Relaxed structures: YSc4Ni5

In YSc4Ni5, a fraction x of the Y atoms was replaced by La. Every composition used one cell of 20 atoms with 2 of these sites, and the atoms and the lattice relaxed.

LaYSc8Ni10 (I4/mmm), relaxed in PBEsol (VASP):
{"group": "I4/mmm", "cell": {"a": 4.49, "c": 31.831}, "sites": [["La", "2a", 0, 0, 0], ["Ni", "4d", 0, 0.5, 0.25], ["Ni", "8g", 0, 0.5, 0.0612], ["Ni", "8g", 0, 0.5, 0.1547], ["Sc", "4e", 0, 0, 0.1056], ["Sc", "4e", 0, 0, 0.202], ["Sc", "4e", 0, 0, 0.2983], ["Sc", "4e", 0, 0, 0.395], ["Y", "2b", 0, 0, 0.5]]}

LaSc4Ni5 (P4/mmm), relaxed in r2SCAN (VASP):
{"group": "P4/mmm", "cell": {"a": 3.205, "c": 16.25}, "sites": [["La", "1a", 0, 0, 0], ["Ni", "1d", 0.5, 0.5, 0.5], ["Ni", "2h", 0.5, 0.5, 0.1295], ["Ni", "2h", 0.5, 0.5, 0.3121], ["Sc", "2g", 0, 0, 0.2144], ["Sc", "2g", 0, 0, 0.405]]}

LaSc4Ni5 (P4/mmm), relaxed in PBEsol (VASP):
{"group": "P4/mmm", "cell": {"a": 3.172, "c": 16.119}, "sites": [["La", "1a", 0, 0, 0], ["Ni", "1d", 0.5, 0.5, 0.5], ["Ni", "2h", 0.5, 0.5, 0.1285], ["Ni", "2h", 0.5, 0.5, 0.3117], ["Sc", "2g", 0, 0, 0.214], ["Sc", "2g", 0, 0, 0.4049]]}
